MgCd3SeTe2S (Pm)

This crystal was derived from MgCd3SeTe3 (Amm2; itself made from CdTe by substitution) by replacing 33.3% of the Te by S in an ordered pattern.

The geometry is from HSE06 (our DFT code, 420 eV cutoff) under symmetry constraints. Single-point runs followed with G0W0@PBEsol (VASP). Values from r2SCAN (our DFT code) follow a separate relaxation.

Computing times, on virtual CPUs of a shared AMD EPYC server
Method | k-points | One run
HSE06 (our DFT code) | 5×3×3 | 2.2 min on 2 CPUs
r2SCAN (our DFT code) | 5×3×3 | 74 s on 1 CPU
GLLB-SC (GPAW) | 5×3×3 | not given
G0W0@PBEsol (VASP) | 3×2×2 | not given
evGW@r2SCAN (VASP) | 3×2×2 | not given
One run is the wall time to compute the 8-atom cell from scratch, at fixed geometry with those k-points, plus any analysis of its bands, orbitals and charges, which differs between methods.

The G0W0@PBEsol gap is rough, as its basis and k-mesh aren't fully converged. Spin-orbit coupling is left out of the properties listed below, though the crystal holds Te. The formation energy's elemental references include the S8 molecule.

The crystal is monoclinic (Pm). Its primitive cell in POSCAR format:
MgCd3SeTe2S
1.0
4.4292 0 0
0 4.424 6.234
0 -4.4318 6.2396
Mg Se Cd S Te
1 1 3 1 2
Direct
0 0.0135 0.9675
0.5 0.6255 0.624
0 0.486 0.5182
0.5 0.5016 0.9896
0.5 0.0008 0.5187
0 0.1235 0.6278
0 0.6326 0.1282
0.5 0.1166 0.126

At 0 K, HSE06 finds no imaginary vibration at the zone centre. Its HSE06 energy of mixing from MgCd3SeTe3 and MgCd3SeS3 in the Amm2 structure is +29 meV/atom.

Band gap (eV): HSE06 gives 1.22, G0W0@PBEsol gives 1.05, r2SCAN gives 0.83
Formation energy (eV/atom): HSE06 gives −0.786, r2SCAN gives −0.790
Volume per atom (Å³): HSE06 gives 30.58, r2SCAN gives 30.50
Harmonic-mean electron mass (m_e): r2SCAN gives 0.134

In HSE06 the gap is direct. evGW@r2SCAN tends to overestimate gaps. The self-consistent evGW@r2SCAN in the program VASP gives a band gap of 1.63 eV. All-electron LDA in the program FLEUR disagrees on the band gap, giving 0.15 eV. LDA in our DFT code disagrees on the band gap, giving 0.24 eV. The hybrid MN15 in the program VASP has no result, as it failed a test of convergence.